Relaxed structures: Ce2O2S

Films of Ce2O2S with (11-20) faces were cut to different thicknesses. Each has the bulk's composition, and bare surfaces. The in-plane lattice was held at the bulk's, and all atoms relaxed.

The (11-20) surface of Ce2O2S (P-3m1), 3.9 Å film, spin-polarized, relaxed in PBEsol:
10
Lattice="6.6907 0 0 0 6.7585 0 0 0 14.951" pbc="T T F"
S 0 3.379 6.456
O 2.541 1.064 6.574
O 4.149 5.695 6.574
Ce 4.816 1.12 6.725
Ce 1.875 5.639 6.725
Ce 1.875 2.259 8.226
Ce 4.816 4.499 8.226
O 4.149 2.315 8.377
O 2.541 4.443 8.377
S 0 0 8.495

The (11-20) surface of Ce2O2S (P-3m1), 5.9 Å film, spin-polarized, relaxed in PBEsol:
15
Lattice="6.6907 0 0 0 6.7585 0 0 0 16.902" pbc="T T F"
S 0 3.379 6.495
O 2.547 1.069 6.577
O 4.144 5.689 6.577
Ce 4.748 1.083 6.656
Ce 1.943 5.675 6.656
S 0 0 8.451
Ce 1.784 2.22 8.451
O 4.188 2.288 8.451
O 2.503 4.471 8.451
Ce 4.907 4.539 8.451
Ce 4.748 1.083 10.246
Ce 1.943 5.675 10.246
O 2.547 1.069 10.325
O 4.144 5.689 10.325
S 0 3.379 10.407
